Crystal record: Ta2Nb4RuN7 (P3m1)

Ta2Nb4RuN7 was modelled from Ta2Nb4MoN7 (P3m1; itself made from NbN by substitution) by replacing Mo by Ru.

Method
The geometry is from LDA (VASP, 520 eV cutoff) under symmetry constraints. Values from the machine-learned potential PET-OMat-S follow a separate relaxation.

Computing times, on virtual CPUs of a shared server
Method | k-points | One run
LDA (VASP) | 12×12×2 | 3.5 min on 2 CPUs
PET-OMat-S | n/a | under 1 s on 1 CPU
One run is the wall time to compute the 14-atom cell from scratch, at fixed geometry with those k-points, plus any analysis of its bands, orbitals and charges, which differs between methods.

A machine-learned potential finds that this structure, once disturbed, distorts and gains at least 48 meV per atom. The density of states is a broadened average over interpolated bands, and can be 20% or more from the value at the Fermi level itself.

Properties
Method | Formation energy (eV/atom) | Volume per atom (Å³) | Density of states within 0.4 eV of E_F (states/eV per atom)
LDA | −1.246 | 10.44 | 0.37
PET-OMat-S | −0.867 | 10.98 | n/a

It has no band gap in LDA, and the states at the Fermi level are mainly Ru d and Nb d.

Stability
At 0 K, PET-OMat-S finds it unstable, with imaginary vibration at the zone centre (down to 178i cm⁻¹).

Structure
The crystal is trigonal (P3m1). Its primitive cell in extended XYZ format, in Å:
14
Lattice="2.5269 0 -1.4589 -2.5269 0 -1.4589 0 19.8205 0" pbc="T T T"
N 0.842 0.015 -1.459
N 0.842 2.843 -1.459
N 0.842 5.551 -1.459
N 0.842 8.601 -1.459
N 0.842 11.318 -1.459
N 0.842 14.143 -1.459
N 0.842 16.984 -1.459
Nb 0 9.854 0
Nb 0 12.714 0
Nb 0 15.559 0
Nb 0 18.404 0
Ru 0 7.1 0
Ta 0 1.435 0
Ta 0 4.312 0